Relaxed structures: Te

Hydrostatic pressure was applied to Te. The atoms and the lattice relaxed at each pressure.

Te (C2/m), at 0.5 GPa, relaxed in PBEsol (GPAW) (doubtful):
{"group": "C2/m", "cell": {"a": 7.483, "b": 4.316, "c": 5.699, "beta": 90.06}, "sites": [["Te", "2a", 0, 0, 0], ["Te", "4i", 0.1739, 0.5, 0.6663]]}

Te (C2/m), at 1 GPa, relaxed in PBEsol (GPAW) (doubtful):
{"group": "C2/m", "cell": {"a": 7.458, "b": 4.301, "c": 5.688, "beta": 90.06}, "sites": [["Te", "2a", 0, 0, 0], ["Te", "4i", 0.1721, 0.5, 0.6664]]}

Te (C2/m), at 2 GPa, relaxed in PBEsol (GPAW):
{"group": "C2/m", "cell": {"a": 4.009, "b": 4.749, "c": 3.106, "beta": 104.72}, "sites": [["Te", "2a", 0, 0, 0]]}
